Relaxed structures: TiNi2Al

Biaxial strain was applied to TiNi2Al in the (001) plane. Positive strain is tensile. The atoms and the rest of the lattice relaxed, so that the only stress is the imposed one.

TiNi2Al (Fm-3m), relaxed in LAK (VASP):
{"group": "Fm-3m", "cell": {"a": 5.918}, "sites": [["Al", "4a", 0, 0, 0], ["Ni", "8c", 0.25, 0.25, 0.25], ["Ti", "4b", 0, 0, 0.5]]}

TiNi2Al (Fm-3m), -1.6% biaxial strain in the (001) plane, relaxed in r2SCAN (VASP):
{"group": "I4/mmm", "cell": {"a": 4.068, "c": 5.975}, "sites": [["Al", "2a", 0, 0, 0], ["Ni", "4d", 0, 0.5, 0.25], ["Ti", "2b", 0, 0, 0.5]]}

TiNi2Al (Fm-3m), -1.6% biaxial strain in the (001) plane, relaxed in PBEsol (Quantum ESPRESSO):
{"group": "I4/mmm", "cell": {"a": 4.054, "c": 5.96}, "sites": [["Al", "2a", 0, 0, 0], ["Ni", "4d", 0, 0.5, 0.25], ["Ti", "2b", 0, 0, 0.5]]}

TiNi2Al (Fm-3m), -1.6% biaxial strain in the (001) plane, relaxed in LDA (VASP):
{"group": "I4/mmm", "cell": {"a": 4.017, "c": 5.905}, "sites": [["Al", "2a", 0, 0, 0], ["Ni", "4d", 0, 0.5, 0.25], ["Ti", "2b", 0, 0, 0.5]]}

TiNi2Al (Fm-3m), -1.6% biaxial strain in the (001) plane, relaxed in LAK (VASP):
{"group": "I4/mmm", "cell": {"a": 4.117, "c": 6.043}, "sites": [["Al", "2a", 0, 0, 0], ["Ni", "4d", 0, 0.5, 0.25], ["Ti", "2b", 0, 0, 0.5]]}

TiNi2Al (Fm-3m), -0.8% biaxial strain in the (001) plane, relaxed in r2SCAN (VASP):
{"group": "I4/mmm", "cell": {"a": 4.102, "c": 5.907}, "sites": [["Al", "2a", 0, 0, 0], ["Ni", "4d", 0, 0.5, 0.25], ["Ti", "2b", 0, 0, 0.5]]}

TiNi2Al (Fm-3m), -0.8% biaxial strain in the (001) plane, relaxed in PBEsol (Quantum ESPRESSO):
{"group": "I4/mmm", "cell": {"a": 4.087, "c": 5.891}, "sites": [["Al", "2a", 0, 0, 0], ["Ni", "4d", 0, 0.5, 0.25], ["Ti", "2b", 0, 0, 0.5]]}

TiNi2Al (Fm-3m), -0.8% biaxial strain in the (001) plane, relaxed in LDA (VASP):
{"group": "I4/mmm", "cell": {"a": 4.05, "c": 5.837}, "sites": [["Al", "2a", 0, 0, 0], ["Ni", "4d", 0, 0.5, 0.25], ["Ti", "2b", 0, 0, 0.5]]}

TiNi2Al (Fm-3m), -0.8% biaxial strain in the (001) plane, relaxed in LAK (VASP):
{"group": "I4/mmm", "cell": {"a": 4.151, "c": 5.98}, "sites": [["Al", "2a", 0, 0, 0], ["Ni", "4d", 0, 0.5, 0.25], ["Ti", "2b", 0, 0, 0.5]]}

TiNi2Al (Fm-3m), +0.8% biaxial strain in the (001) plane, relaxed in r2SCAN (VASP):
{"group": "I4/mmm", "cell": {"a": 4.168, "c": 5.792}, "sites": [["Al", "2a", 0, 0, 0], ["Ni", "4d", 0, 0.5, 0.25], ["Ti", "2b", 0, 0, 0.5]]}

TiNi2Al (Fm-3m), +0.8% biaxial strain in the (001) plane, relaxed in PBEsol (Quantum ESPRESSO):
{"group": "I4/mmm", "cell": {"a": 4.153, "c": 5.769}, "sites": [["Al", "2a", 0, 0, 0], ["Ni", "4d", 0, 0.5, 0.25], ["Ti", "2b", 0, 0, 0.5]]}

TiNi2Al (Fm-3m), +0.8% biaxial strain in the (001) plane, relaxed in LDA (VASP):
{"group": "I4/mmm", "cell": {"a": 4.115, "c": 5.715}, "sites": [["Al", "2a", 0, 0, 0], ["Ni", "4d", 0, 0.5, 0.25], ["Ti", "2b", 0, 0, 0.5]]}

TiNi2Al (Fm-3m), +0.8% biaxial strain in the (001) plane, relaxed in LAK (VASP):
{"group": "I4/mmm", "cell": {"a": 4.218, "c": 5.857}, "sites": [["Al", "2a", 0, 0, 0], ["Ni", "4d", 0, 0.5, 0.25], ["Ti", "2b", 0, 0, 0.5]]}

TiNi2Al (Fm-3m), +1.6% biaxial strain in the (001) plane, relaxed in r2SCAN (VASP):
{"group": "I4/mmm", "cell": {"a": 4.201, "c": 5.739}, "sites": [["Al", "2a", 0, 0, 0], ["Ni", "4d", 0, 0.5, 0.25], ["Ti", "2b", 0, 0, 0.5]]}

TiNi2Al (Fm-3m), +1.6% biaxial strain in the (001) plane, relaxed in PBEsol (Quantum ESPRESSO):
{"group": "I4/mmm", "cell": {"a": 4.186, "c": 5.712}, "sites": [["Al", "2a", 0, 0, 0], ["Ni", "4d", 0, 0.5, 0.25], ["Ti", "2b", 0, 0, 0.5]]}

TiNi2Al (Fm-3m), +1.6% biaxial strain in the (001) plane, relaxed in LDA (VASP):
{"group": "I4/mmm", "cell": {"a": 4.148, "c": 5.661}, "sites": [["Al", "2a", 0, 0, 0], ["Ni", "4d", 0, 0.5, 0.25], ["Ti", "2b", 0, 0, 0.5]]}

TiNi2Al (Fm-3m), +1.6% biaxial strain in the (001) plane, relaxed in LAK (VASP):
{"group": "I4/mmm", "cell": {"a": 4.251, "c": 5.8}, "sites": [["Al", "2a", 0, 0, 0], ["Ni", "4d", 0, 0.5, 0.25], ["Ti", "2b", 0, 0, 0.5]]}

TiNi2Al (Fm-3m), +1.6% biaxial strain in the (001) plane, other dimensions held, relaxed in r2SCAN (VASP):
{"group": "I4/mmm", "cell": {"a": 4.201, "c": 5.847}, "sites": [["Al", "2a", 0, 0, 0], ["Ni", "4d", 0, 0.5, 0.25], ["Ti", "2b", 0, 0, 0.5]]}

TiNi2Al (Fm-3m), +1.6% biaxial strain in the (001) plane, other dimensions held, relaxed in PBEsol (Quantum ESPRESSO):
{"group": "I4/mmm", "cell": {"a": 4.186, "c": 5.827}, "sites": [["Al", "2a", 0, 0, 0], ["Ni", "4d", 0, 0.5, 0.25], ["Ti", "2b", 0, 0, 0.5]]}

TiNi2Al (Fm-3m), +1.6% biaxial strain in the (001) plane, other dimensions held, relaxed in LDA (VASP):
{"group": "I4/mmm", "cell": {"a": 4.148, "c": 5.774}, "sites": [["Al", "2a", 0, 0, 0], ["Ni", "4d", 0, 0.5, 0.25], ["Ti", "2b", 0, 0, 0.5]]}

TiNi2Al (Fm-3m), +1.6% biaxial strain in the (001) plane, other dimensions held, relaxed in LAK (VASP):
{"group": "I4/mmm", "cell": {"a": 4.251, "c": 5.918}, "sites": [["Al", "2a", 0, 0, 0], ["Ni", "4d", 0, 0.5, 0.25], ["Ti", "2b", 0, 0, 0.5]]}
